Relaxed structures: SiC

In SiC, one Si atom in 24 (site 2 of 3) was replaced by Al or V. All runs used one cell of 48 atoms, in which the atoms and the lattice relaxed.

Al substituting for Si (site 2 of 3) in SiC (P63mc), 1 in 24, relaxed in PBE (VASP):
{"group": "P3m1", "cell": {"a": 6.197, "c": 15.253}, "sites": [["Al", "1a", 0, 0, 0.3358], ["C", "1a", 0, 0, 0.4648], ["C", "1a", 0, 0, 0.7916], ["C", "1b", "1/3", "2/3", 0.2917], ["C", "1b", "1/3", "2/3", 0.9582], ["C", "1c", "2/3", "1/3", 0.1223], ["C", "1c", "2/3", "1/3", 0.626], ["C", "3d", 0.0002, 0.5001, 0.4587], ["C", "3d", 0.1668, 0.3336, 0.125], ["C", "3d", 0.1675, 0.3351, 0.6267], ["C", "3d", 0.3326, 0.1663, 0.9578], ["C", "3d", 0.3465, 0.1732, 0.289], ["C", "3d", 0.5001, 0.0003, 0.7924], ["Si", "1a", 0, 0, 0.6668], ["Si", "1b", "1/3", "2/3", 0.167], ["Si", "1b", "1/3", "2/3", 0.8335], ["Si", "1c", "2/3", "1/3", 0.5007], ["Si", "1c", "2/3", "1/3", 0.9987], ["Si", "3d", 0.0003, 0.5002, 0.6678], ["Si", "3d", 0.1662, 0.3323, 0.5017], ["Si", "3d", 0.1667, 0.3334, 0.9999], ["Si", "3d", 0.3328, 0.1664, 0.8333], ["Si", "3d", 0.3353, 0.1676, 0.1665], ["Si", "3d", 0.5005, 0.0009, 0.3339]]}

V substituting for Si (site 2 of 3) in SiC (P63mc), 1 in 24, spin-polarized, relaxed in PBE (VASP):
{"group": "P3m1", "cell": {"a": 6.202, "c": 15.233}, "sites": [["C", "1a", 0, 0, 0.4647], ["C", "1a", 0, 0, 0.7918], ["C", "1b", "1/3", "2/3", 0.2918], ["C", "1b", "1/3", "2/3", 0.9581], ["C", "1c", "2/3", "1/3", 0.1234], ["C", "1c", "2/3", "1/3", 0.6259], ["C", "3d", 0.0001, 0.5001, 0.4588], ["C", "3d", 0.1668, 0.3337, 0.1251], ["C", "3d", 0.1673, 0.3346, 0.6267], ["C", "3d", 0.3329, 0.1665, 0.9581], ["C", "3d", 0.342, 0.171, 0.2898], ["C", "3d", 0.5001, 0.0002, 0.7923], ["Si", "1a", 0, 0, 0.667], ["Si", "1b", "1/3", "2/3", 0.1667], ["Si", "1b", "1/3", "2/3", 0.8335], ["Si", "1c", "2/3", "1/3", 0.5006], ["Si", "1c", "2/3", "1/3", 0.999], ["Si", "3d", 0.0014, 0.5007, 0.3337], ["Si", "3d", 0.1668, 0.3336, 0.9999], ["Si", "3d", 0.1674, 0.3348, 0.5015], ["Si", "3d", 0.333, 0.1665, 0.8334], ["Si", "3d", 0.3341, 0.1671, 0.1657], ["Si", "3d", 0.5, 0, 0.6677], ["V", "1a", 0, 0, 0.3349]]}
